Monoclinic Sn3Ge6Se2S4Te3 from first principles

This crystal was derived from SnGe2Se2Te (P3m1; itself made from GeSe by substitution) by replacing 66.7% of the Se by S in an ordered pattern.

Method
PBE: plane-wave DFT (VASP), gave the structure
HSE06: hybrid DFT (VASP), at the PBE geometry
PET-OMAD-S: machine-learned potential, relaxed for itself

Computing times, on virtual CPUs of a shared server
Method | k-points | One run
PBE (VASP) | 3×3×2 | not given
GLLB-SC (GPAW) | 3×3×2 | 2.9 min on 2 CPUs
HSE06 (VASP) | 2×2×1 | not given
PET-OMAD-S | n/a | under 1 s on 1 CPU
One run is the wall time to compute the 18-atom cell from scratch, at fixed geometry with those k-points, plus any analysis of its bands, orbitals and charges, which differs between methods.

Spin-orbit coupling is left out of the properties listed below, though the crystal holds Te. The formation energy's elemental references include the S8 molecule.

Structure
data_Sn3Ge6Se2S4Te3
_symmetry_space_group_name_H-M 'Cm'
_symmetry_Int_Tables_number 8
_cell_length_a 7.092
_cell_length_b 12.275
_cell_length_c 10.664
_cell_angle_alpha 90
_cell_angle_beta 90.24
_cell_angle_gamma 90
loop_
_atom_site_label
_atom_site_fract_x
_atom_site_fract_y
_atom_site_fract_z
Ge1 0.1837 0.1668 0.9745
Ge2 0.6463 0 0.974
Ge3 0.3358 0.3345 0.6732
Ge4 0.3319 0 0.6805
S1 0.3305 0.3322 0.1669
Se1 0.3303 0 0.1545
S2 0.4945 0.1607 0.8621
Se2 0.0067 0 0.8554
Sn1 0.0053 0.3277 0.2984
Sn2 0.9872 0 0.2976
Te1 0.166 0.1658 0.5291
Te2 0.6662 0 0.5294

Stability
At 0 K, PET-OMAD-S finds no imaginary vibration in a supercell of 72 atoms.

Properties
Property | Method and value
Band gap (eV) | PBE gives 0.38, HSE06 gives 0.66
Formation energy (eV/atom) | PBE gives −0.212, PET-OMAD-S gives −0.247
Volume per atom (Å³) | PBE gives 25.79, PET-OMAD-S gives 23.69
Bulk modulus (GPa) | PET-OMAD-S gives 39
Harmonic-mean electron mass (m_e) | PBE gives 0.209

In PBE the gap is direct in this ordered cell.